Relaxed structures: Sb2As2Se3Te3

In Sb2As2Se3Te3, every As atom was replaced by P, Sc or In. Each began in the structure of Sb2As2Se3Te3, and the atoms and the lattice relaxed within its symmetry.

Sb2P2Se3Te3 (Pm), held on the lattice of Sb2As2Se3Te3, relaxed in PBE+D3(BJ) (VASP):
{"group": "Pm", "cell": {"a": 11.417, "b": 3.988, "c": 12.116, "beta": 90.81}, "sites": [["P", "1a", 0.0675, 0, 0.1303], ["P", "1a", 0.4369, 0, 0.6297], ["P", "1b", 0.1602, 0.5, 0.5326], ["P", "1b", 0.5308, 0.5, 0.3815], ["Sb", "1a", 0.6684, 0, 0.9706], ["Sb", "1a", 0.8199, 0, 0.4772], ["Sb", "1b", 0.3465, 0.5, 0.0158], ["Sb", "1b", 0.9735, 0.5, 0.8521], ["Se", "1a", 0.0706, 0, 0.6144], ["Se", "1a", 0.1438, 0, 0.956], ["Se", "1a", 0.3681, 0, 0.4529], ["Se", "1a", 0.4604, 0, 0.125], ["Se", "1a", 0.6567, 0, 0.314], ["Se", "1b", 0.5483, 0.5, 0.861], ["Te", "1a", 0.8057, 0, 0.767], ["Te", "1b", 0.2032, 0.5, 0.2155], ["Te", "1b", 0.296, 0.5, 0.7055], ["Te", "1b", 0.6175, 0.5, 0.5733], ["Te", "1b", 0.8748, 0.5, 0.0662], ["Te", "1b", 0.9512, 0.5, 0.3594]]}
